Mo3CAs (Cmcm)

Mo3CAs was derived from V3CAs (Cmcm) by replacing V by Mo.

Structure relaxed by r2SCAN in our DFT code. Relaxed separately: PBEsol (our DFT code), the machine-learned potential PET-OMAD-S and N12 (VASP).

Computing times, on virtual CPUs of a shared AMD EPYC server
Method | k-points | One run
r2SCAN (our DFT code) | 10×10×4 | 97 s on 1 CPU
PBEsol (our DFT code) | 10×10×4 | 64 s on 1 CPU
N12 (VASP) | 10×10×4 | not given
r2SCAN+SOC (our DFT code) | 10×10×4 | 3.3 min on 2 CPUs
PET-OMAD-S | n/a | under 1 s on 1 CPU
One run is the wall time to compute the 10-atom cell from scratch, at fixed geometry with those k-points, plus any analysis of its bands, orbitals and charges, which differs between methods.

The formation energy's elemental references include diamond-cubic C. N12 is a nonseparable gradient functional of the Minnesota family, fitted to molecules and solids. The density of states is a broadened average over interpolated bands, and can be 20% or more from the value at the Fermi level itself.

The crystal is orthorhombic (Cmcm). Its primitive cell in fractional coordinates:
a, b, c = 5.688, 5.688, 7.964 Å; α, β, γ = 90°, 90°, 148.03°
C 0 0 0
C 0 0 0.5
Mo 0.9545 0.0455 0.25
Mo 0.0455 0.9545 0.75
Mo 0.6245 0.3755 0.0573
Mo 0.3755 0.6245 0.9427
Mo 0.3755 0.6245 0.5573
Mo 0.6245 0.3755 0.4427
As 0.2642 0.7358 0.25
As 0.7358 0.2642 0.75

Property | Method and value
Formation energy (eV/atom) | r2SCAN gives −0.101, PBEsol gives −0.152, PET-OMAD-S gives −0.153, N12 gives −0.256
Volume per atom (Å³) | r2SCAN gives 13.64, PBEsol gives 13.37, PET-OMAD-S gives 13.35, N12 gives 13.18
Bulk modulus (GPa) | r2SCAN gives 221, PBEsol gives 239, PET-OMAD-S gives 216
Density of states at E_F (states/eV per atom) | r2SCAN gives 0.71, PBEsol gives 0.72, N12 gives 0.73
Shear modulus (GPa) | r2SCAN gives 69, PBEsol gives 81, PET-OMAD-S gives 63
Debye temperature from elasticity (K) | r2SCAN gives 385, PBEsol gives 417, PET-OMAD-S gives 367

It has no band gap in r2SCAN, and the states at the Fermi level are mainly Mo d.

At 0 K, PBEsol finds no imaginary vibration at the zone centre.